Trigonal Ag3Co3Sn2 from first principles

This crystal was derived from Ni3Cu3Sn2 (R-3m; itself made from Cu3Sn by substitution) by replacing Ni by Ag, then replacing Cu by Co.

How was it computed?
Structure relaxed by PBE in a DFT program. Also run on that structure: r2SCAN. Relaxed separately: the machine-learned potential PET-OMat-S.

Computing times, on virtual CPUs of a shared Intel Xeon (Granite Rapids) server
Method | k-points | One run
PBE | 9×9×9 | 2.9 min on 4 CPUs
r2SCAN | 9×9×9 | 2.6 min on 6 CPUs
PET-OMat-S | n/a | under 1 s on 1 CPU
One run is the wall time to compute the 8-atom cell from scratch, at fixed geometry with those k-points, plus any analysis of its bands, orbitals and charges, which differs between methods.

The density of states is a broadened average over interpolated bands, and can be 20% or more from the value at the Fermi level itself. Bulk Ag3Co3Sn2 was computed with parallel spins. At its relaxed geometry under PBE, the lower of two antiparallel starts ends within 15 meV per magnetic atom, so the true order is left open.

What does the calculation predict?
Property | Method and value
Formation energy (eV/atom) | PBE gives 0.225, PET-OMat-S gives 0.209
Spin moment per atom (μB) | PBE gives 0.41, r2SCAN gives 0.55
Volume per atom (Å³) | PBE gives 16.15, PET-OMat-S gives 16.13
Bulk modulus (GPa) | PET-OMat-S gives 102
Density of states at E_F (states/eV per atom) | PBE gives 0.76, r2SCAN gives 0.62

It has no band gap in PBE, and the states at the Fermi level are mainly Co d.

What is known of its stability?
At 0 K, PET-OMat-S finds no imaginary vibration in a supercell of 64 atoms. In PBE it is unstable against its elements.

Where are the atoms?
data_Ag3Co3Sn2
_symmetry_space_group_name_H-M 'R-3m'
_symmetry_Int_Tables_number 166
_cell_length_a 4.508
_cell_length_b 4.508
_cell_length_c 22.023
_cell_angle_alpha 90
_cell_angle_beta 90
_cell_angle_gamma 120
loop_
_atom_site_label
_atom_site_fract_x
_atom_site_fract_y
_atom_site_fract_z
Ag1 0 0 0
Ag2 0 0 0.1311
Co1 0 0 0.3919
Co2 0 0 0.5
Sn1 0 0 0.2651